Relaxed structures: In2Ga3As4Sb

Films of In2Ga3As4Sb with (100) faces were cut to different thicknesses. Each has the bulk's composition, and bare surfaces. Indices refer to the conventional cell of the ordered crystal (I-4m2). The in-plane lattice was held at the bulk's, and all atoms relaxed.

The (100) surface of In2Ga3As4Sb (I-4m2), 4.2 Å film, relaxed in r2SCAN (VASP):
20
Lattice="4.1902 0 0 0 29.79 0 0 0 15.0921" pbc="T T F"
Sb 0 7.277 5.637
As 0 25.056 6.216
As 0 19.154 6.289
As 0 1.33 6.515
As 0 13.101 6.64
In 2.095 6.058 6.954
Ga 2.095 18.122 7.13
Ga 2.095 0.285 7.289
In 2.095 24.081 7.421
Ga 2.095 12.145 7.542
Ga 0 27.04 7.55
In 0 9.185 7.671
Ga 0 15.18 7.803
Ga 0 3.227 7.962
In 0 20.953 8.138
As 2.095 27.996 8.452
As 2.095 16.225 8.577
As 2.095 4.259 8.804
As 2.095 10.161 8.876
Sb 2.095 22.172 9.455

The (100) surface of In2Ga3As4Sb (I-4m2), 4.2 Å film, relaxed in PBEsol (VASP):
20
Lattice="4.1838 0 0 0 29.6753 0 0 0 15.0921" pbc="T T F"
Sb 0 7.283 5.714
As 0 25.013 6.153
As 0 19.028 6.298
As 0 1.28 6.458
As 0 13.045 6.577
In 2.092 6.056 7.017
Ga 2.092 18.021 7.181
Ga 2.092 0.256 7.282
In 2.092 24.028 7.356
Ga 2.092 12.109 7.52
Ga 0 26.947 7.572
In 0 9.19 7.736
Ga 0 15.094 7.81
Ga 0 3.184 7.911
In 0 20.894 8.076
As 2.092 27.883 8.515
As 2.092 16.118 8.634
As 2.092 4.19 8.794
As 2.092 10.175 8.939
Sb 2.092 22.121 9.378

The (100) surface of In2Ga3As4Sb (I-4m2), 6.3 Å film, relaxed in r2SCAN (VASP):
30
Lattice="4.1902 0 0 0 29.79 0 0 0 17.1842" pbc="T T F"
Sb 0 7.534 5.988
As 0 18.949 6.242
As 0 25.791 6.314
As 0 1.465 6.36
As 0 13.457 6.363
In 2.095 5.958 6.806
In 2.095 24.344 6.818
Ga 2.095 0.281 6.943
Ga 2.095 17.806 6.91
Ga 2.095 12.271 6.952
Ga 0 2.595 8.592
As 2.095 4.015 8.592
In 0 8.79 8.592
As 2.095 10.444 8.592
Ga 0 14.589 8.592
As 2.095 16.011 8.592
In 0 20.258 8.592
Sb 2.095 22.129 8.592
Ga 0 26.822 8.592
As 2.095 28.246 8.592
Ga 2.095 0.281 10.241
Ga 2.095 12.271 10.232
Ga 2.095 17.806 10.274
In 2.095 5.958 10.379
In 2.095 24.344 10.366
As 0 1.465 10.824
As 0 13.457 10.822
As 0 18.949 10.943
As 0 25.791 10.87
Sb 0 7.534 11.196

The (100) surface of In2Ga3As4Sb (I-4m2), 6.3 Å film, relaxed in PBEsol (VASP):
30
Lattice="4.1838 0 0 0 29.6753 0 0 0 17.1842" pbc="T T F"
Sb 0 7.53 5.988
As 0 18.869 6.23
As 0 25.704 6.309
As 0 1.485 6.351
As 0 13.404 6.352
In 2.092 5.959 6.839
Ga 2.092 17.733 6.936
In 2.092 24.265 6.86
Ga 2.092 0.301 6.962
Ga 2.092 12.224 6.961
Ga 0 2.568 8.592
As 2.092 4.002 8.592
In 0 8.737 8.592
As 2.092 10.387 8.592
Ga 0 14.496 8.592
As 2.092 15.92 8.592
In 0 20.101 8.592
Sb 2.092 22.029 8.592
Ga 0 26.707 8.592
As 2.092 28.136 8.592
Ga 2.092 0.301 10.222
Ga 2.092 12.224 10.224
Ga 2.092 17.733 10.248
In 2.092 5.959 10.346
In 2.092 24.265 10.325
As 0 1.485 10.833
As 0 13.404 10.832
As 0 25.704 10.876
As 0 18.869 10.954
Sb 0 7.53 11.196

The (100) surface of In2Ga3As4Sb (I-4m2), 8.4 Å film, relaxed in r2SCAN (VASP):
40
Lattice="4.1902 0 0 0 29.79 0 0 0 19.2762" pbc="T T F"
As 0 18.763 5.937
As 0 25.948 6.104
Sb 0 7.506 6.185
As 0 1.598 6.516
As 0 13.344 6.47
In 2.095 24.52 6.663
Ga 2.095 17.744 6.792
Ga 2.095 0.428 7.128
In 2.095 6.04 7.213
Ga 2.095 12.259 7.234
In 0 20.381 8.038
Sb 2.095 22.206 8.221
Ga 0 26.933 8.36
Ga 0 14.708 8.524
As 2.095 16.093 8.578
As 2.095 28.301 8.614
Ga 0 2.721 8.712
In 0 8.911 8.654
As 2.095 4.087 8.934
As 2.095 10.514 8.921
As 0 18.982 10.342
As 0 25.409 10.355
Ga 2.095 17.616 10.564
In 2.095 23.806 10.622
As 0 1.198 10.698
As 0 13.406 10.662
Ga 2.095 29.603 10.753
Ga 2.095 12.038 10.916
Sb 0 7.311 11.056
In 2.095 5.486 11.238
Ga 0 27.154 12.042
Ga 0 15.323 12.148
In 0 20.935 12.063
Ga 0 2.849 12.484
In 0 9.625 12.614
As 2.095 16.493 12.761
As 2.095 28.239 12.806
Sb 2.095 22.401 13.091
As 2.095 11.053 13.173
As 2.095 3.868 13.339

The (100) surface of In2Ga3As4Sb (I-4m2), 8.4 Å film, relaxed in PBEsol (VASP):
40
Lattice="4.1838 0 0 0 29.6753 0 0 0 19.2762" pbc="T T F"
As 0 18.702 5.924
As 0 25.843 6.104
Sb 0 7.478 6.193
As 0 1.604 6.517
As 0 13.291 6.463
In 2.092 24.425 6.7
Ga 2.092 17.691 6.802
Ga 2.092 0.44 7.159
In 2.092 6.036 7.251
Ga 2.092 12.214 7.253
In 0 20.298 8.032
Sb 2.092 22.11 8.237
Ga 0 26.819 8.363
Ga 0 14.646 8.52
As 2.092 16.028 8.579
As 2.092 28.183 8.625
Ga 0 2.711 8.718
In 0 8.864 8.656
As 2.092 10.458 8.929
As 2.092 4.072 8.952
As 0 18.909 10.324
As 0 25.296 10.347
Ga 2.092 17.549 10.559
In 2.092 23.701 10.62
As 0 1.191 10.697
As 0 13.345 10.652
Ga 2.092 29.484 10.756
Ga 2.092 11.982 10.914
Sb 0 7.273 11.04
In 2.092 5.46 11.244
In 0 20.874 12.026
Ga 0 27.052 12.023
Ga 0 15.278 12.117
Ga 0 2.854 12.474
In 0 9.587 12.576
As 2.092 16.441 12.759
As 2.092 28.128 12.813
Sb 2.092 22.316 13.083
As 2.092 11.005 13.173
As 2.092 3.864 13.352
